Crystal record: Sr2CaMgO4 (I-4m2)

This crystal was derived from SrCaO2 (I41/amd) by replacing 50% of the Ca by Mg in an ordered pattern.

Structure relaxed by r2SCAN in our DFT code. Also run on that structure: G0W0@HSE06 (VASP). Relaxed separately: PBEsol (our DFT code).

Computing times, on virtual CPUs of a shared AMD EPYC server
Method | k-points | One run
r2SCAN (our DFT code) | 6×6×6 | 47 s on 1 CPU
PBEsol (our DFT code) | 6×6×6 | 23 s on 1 CPU
r2SCAN+D3(BJ) (our DFT code) | 6×6×6 | 17 s on 1 CPU
DD-PBE0 (VASP) | 4×4×4 | not given
HSE06 (our DFT code) | 4×4×4 | 47 s on 1 CPU
G0W0@HSE06 (VASP) | 3×3×3 | not given
evGW0@PBEsol (VASP) | 3×3×3 | not given
RPA@r2SCAN (VASP) | n/a | not given
One run is the wall time to compute the 8-atom cell from scratch, at fixed geometry with those k-points, plus any analysis of its bands, orbitals and charges, which differs between methods. One run of DD-PBE0 (VASP) leaves out the run for its permittivity. The RPA's time for a cell covers about twenty starts of its program, on the primitive cell and several k-meshes, which count as one run.

A machine-learned potential finds that this structure, once disturbed, distorts and gains at least 23 meV per atom. The G0W0@HSE06 gap is rough, as its basis and k-mesh aren't fully converged.

Band gap (eV): r2SCAN gives 4.30, G0W0@HSE06 gives 5.94, PBEsol gives 3.53
Formation energy (eV/atom): r2SCAN gives −2.879, PBEsol gives −2.719
Volume per atom (Å³): r2SCAN gives 14.54, PBEsol gives 14.32
Harmonic-mean electron mass (m_e): r2SCAN gives 0.359, PBEsol gives 0.339
Harmonic-mean hole mass (m_e): r2SCAN gives 1.14
Long-wavelength refractive index: r2SCAN gives 1.87, PBEsol gives 1.96

In r2SCAN the valence edge is mainly O p; the conduction edge is mainly Sr s and O s. The self-consistent evGW0@PBEsol in the program VASP gives a band gap of 5.59 eV.

At 0 K, r2SCAN finds it unstable, with imaginary vibration at the zone centre (down to 212i cm⁻¹). The RPA's numerical error is about 5 meV per atom in a crystal with a clear gap and 15 in one without, or at times three times that, so it doesn't resolve smaller differences. In RPA@r2SCAN (VASP), at the r2SCAN geometry, this crystal's formation energy from the elements is −2.940 eV/atom.

The crystal is tetragonal (I-4m2). Its primitive cell in extended XYZ format, in Å:
8
Lattice="0 4.7808 -3.4882 0 4.7808 3.4882 3.4882 -4.7808 0" pbc="T T T"
O 0 7.457 0
O 1.744 4.69 -1.744
O 1.744 0.091 -1.744
O 0 2.104 0
Mg 0 0 0
Ca 1.744 2.39 -1.744
Sr 1.744 2.39 1.744
Sr 0 4.781 0